Crystal record: Ta6AuAg (Pm-3)

The starting structure is that of Ta3Au (Pm-3n), with half of the Au replaced by Ag in one ordered arrangement.

How was it computed?
PBEsol: plane-wave DFT (VASP), gave the structure
SevenNet-l3i5: machine-learned potential, relaxed for itself

Computing times, on virtual CPUs of a shared server
Method | k-points | One run
PBEsol (VASP) | 7×7×7 | not given
MS2 (GPAW) | 7×7×7 | 2.5 min on 8 CPUs
SevenNet-l3i5 | n/a | under 1 s on 1 CPU
One run is the wall time to compute the 8-atom cell from scratch, at fixed geometry with those k-points, plus any analysis of its bands, orbitals and charges, which differs between methods.

The density of states is a broadened average over interpolated bands, and can be 20% or more from the value at the Fermi level itself.

Where are the atoms?
data_Ta6AuAg
_symmetry_space_group_name_H-M 'Pm-3'
_symmetry_Int_Tables_number 200
_cell_length_a 5.178
_cell_length_b 5.178
_cell_length_c 5.178
_cell_angle_alpha 90
_cell_angle_beta 90
_cell_angle_gamma 90
loop_
_atom_site_label
_atom_site_fract_x
_atom_site_fract_y
_atom_site_fract_z
Ag1 0 0 0
Ta1 0 0.2509 0.5
Au1 0.5 0.5 0.5

What does the calculation predict?
Formation energy (eV/atom): PBEsol gives 0.074, SevenNet-l3i5 gives 0.123
Volume per atom (Å³): PBEsol gives 17.35, SevenNet-l3i5 gives 18.15
Bulk modulus (GPa): SevenNet-l3i5 gives 191
Density of states at E_F (states/eV per atom): PBEsol gives 1.39

It has no band gap in PBEsol, and the states at the Fermi level are mainly Ta d.

What is known of its stability?
At 0 K, SevenNet-l3i5 finds no imaginary vibration in a supercell of 64 atoms. In PBEsol it is unstable against its elements.